Relaxed structures: Mn2PdNiSb2

The amount of V in strained Mn2PdNiSb2 was varied, by putting it in place of one Mn atom (4-fold site) in cells of 24 and 12 atoms. In each cell the atoms and the lattice normal to the strained plane relaxed.

Mn2PdNiSb2 (R3m), under +2% of biaxial strain in the (0001) plane ({111} on the underlying cubic axes), spin-polarized, relaxed in PBEsol (VASP):
{"group": "R3m", "cell": {"a": 4.294, "c": 20.428}, "sites": [["Mn", "3a", 0, 0, 0.3707], ["Mn", "3a", 0, 0, 0.8778], ["Ni", "3a", 0, 0, 0.999], ["Pd", "3a", 0, 0, 0.5006], ["Sb", "3a", 0, 0, 0.1216], ["Sb", "3a", 0, 0, 0.6303]]}

V substituting for Mn (4-fold site) in Mn2PdNiSb2 (R3m), under +2% of biaxial strain in the (0001) plane ({111} on the underlying cubic axes), 12.5% V, spin-polarized, relaxed in PBEsol (VASP):
{"group": "R3m", "cell": {"a": 8.588, "c": 20.411}, "sites": [["Mn", "3a", 0, 0, 0.6295], ["Mn", "9b", 0.0004, 0.5002, 0.1222], ["Mn", "9b", 0.167, 0.334, 0.9627], ["Ni", "3a", 0, 0, 0.0032], ["Ni", "9b", 0.0004, 0.5002, 0.0007], ["Pd", "3a", 0, 0, 0.4999], ["Pd", "9b", 0.1678, 0.3356, 0.8324], ["Sb", "3a", 0, 0, 0.37], ["Sb", "3a", 0, 0, 0.8787], ["Sb", "9b", 0.0003, 0.5002, 0.3697], ["Sb", "9b", 0.001, 0.5005, 0.878], ["V", "3a", 0, 0, 0.1216]]}

V substituting for Mn (4-fold site) in Mn2PdNiSb2 (R3m), under +2% of biaxial strain in the (0001) plane ({111} on the underlying cubic axes), 25% V, spin-polarized, relaxed in PBEsol (VASP):
12
Lattice="4.2939 0 0 2.1469 3.7186 0 0 -2.4791 13.6222" pbc="T T T"
Mn 2.147 1.24 0.759
Sb 4.294 0 2.476
Pd 2.147 1.24 3.405
Mn 4.294 2.479 4.318
Sb 2.147 1.24 6.056
Ni 4.294 2.479 6.799
Mn 4.294 0 7.569
Sb 2.147 -1.24 9.308
Pd 4.294 0 10.259
V 2.147 1.24 11.142
Sb 4.294 0 12.884
Ni 2.147 1.24 13.57
